Ga2PCl (Pmn21)

Ga2PCl was built from In2PCl (Pmn21; itself made from InS by substitution) by replacing In by Ga.

VASP relaxed the cell in PBE, with PBE PAW potentials (P, Cl, Ga_d), a 450 eV cutoff, Gaussian smearing of 0.02 eV. That geometry also served for the hybrid HSE06@PBE (GPAW) and r2SCAN (GPAW).

Computing times, on virtual CPUs of a shared server
Method | k-points | One run
PBE (VASP) | 6×3×5 | not given
r2SCAN (GPAW) | 6×3×5 | 3.3 min on 2 CPUs
HSE06@PBE (GPAW) | 4×2×3 | 68 s on 2 CPUs
One run is the wall time to compute the 8-atom cell from scratch, at fixed geometry with those k-points, plus any analysis of its bands, orbitals and charges, which differs between methods.

A machine-learned potential finds that this structure, once disturbed, distorts and gains at least 20 meV per atom. The HSE06@PBE k-mesh misses a band edge, which was reached by a step of 0.22 eV along the PBE bands. The formation energy's elemental references include orthorhombic P.

Orthorhombic, Pmn21 (No. 31), with a = 3.888 Å, b = 8.550 Å, c = 5.089 Å
P 2a (0, 0.356, 0.861)
Cl 2a (0, 0.997, 0.354)
Ga 2a (0, 0.803, 0.697), 2a (0, 0.599, 0.088)

Property | Method and value
Band gap (eV) | PBE gives 0.27, HSE06@PBE gives 0.65, r2SCAN gives 0.36
Formation energy (eV/atom) | PBE gives −0.390
Volume per atom (Å³) | PBE gives 21.14
Highest TO phonon at Γ (cm⁻¹) | PBE gives 319

The machine-learned potential MACE-MPA-0 has no result, as it relaxes the crystal to another structure.

At 0 K, PBE finds it unstable, with imaginary vibration at the zone centre (down to 59i cm⁻¹).